Relaxed structures: Li2AuGe

In Li2AuGe, every Li atom was replaced by Zn or Ag. Each began in the structure of Li2AuGe, and the atoms and the lattice relaxed within its symmetry.

Li2AuGe (F-43m), relaxed in r2SCAN (VASP):
{"group": "F-43m", "cell": {"a": 6.17}, "sites": [["Au", "4c", 0.25, 0.25, 0.25], ["Ge", "4a", 0, 0, 0], ["Li", "4b", 0, 0, 0.5], ["Li", "4d", 0.25, 0.25, 0.75]]}

Zn2AuGe (F-43m), unstable to distortion according to a learned potential, relaxed in PBEsol (VASP):
{"group": "F-43m", "cell": {"a": 6.407}, "sites": [["Au", "4c", 0.25, 0.25, 0.25], ["Ge", "4a", 0, 0, 0], ["Zn", "4b", 0, 0, 0.5], ["Zn", "4d", 0.25, 0.25, 0.75]]}

Ag2AuGe (F-43m), unstable to distortion according to a learned potential, relaxed in r2SCAN (VASP):
{"group": "F-43m", "cell": {"a": 6.559}, "sites": [["Ag", "4b", 0, 0, 0.5], ["Ag", "4d", 0.25, 0.25, 0.75], ["Au", "4c", 0.25, 0.25, 0.25], ["Ge", "4a", 0, 0, 0]]}

Ag2AuGe (F-43m), unstable to distortion according to a learned potential, relaxed in PBEsol (VASP):
{"group": "F-43m", "cell": {"a": 6.487}, "sites": [["Ag", "4b", 0, 0, 0.5], ["Ag", "4d", 0.25, 0.25, 0.75], ["Au", "4c", 0.25, 0.25, 0.25], ["Ge", "4a", 0, 0, 0]]}

Ag2AuGe (F-43m), held on the lattice of Li2AuGe, relaxed in r2SCAN (VASP):
{"group": "F-43m", "cell": {"a": 6.171}, "sites": [["Ag", "4b", 0, 0, 0.5], ["Ag", "4d", 0.25, 0.25, 0.75], ["Au", "4c", 0.25, 0.25, 0.25], ["Ge", "4a", 0, 0, 0]]}

Ag2AuGe (F-43m), held on the lattice of Li2AuGe, relaxed in PBEsol (VASP):
{"group": "F-43m", "cell": {"a": 6.145}, "sites": [["Ag", "4b", 0, 0, 0.5], ["Ag", "4d", 0.25, 0.25, 0.75], ["Au", "4c", 0.25, 0.25, 0.25], ["Ge", "4a", 0, 0, 0]]}
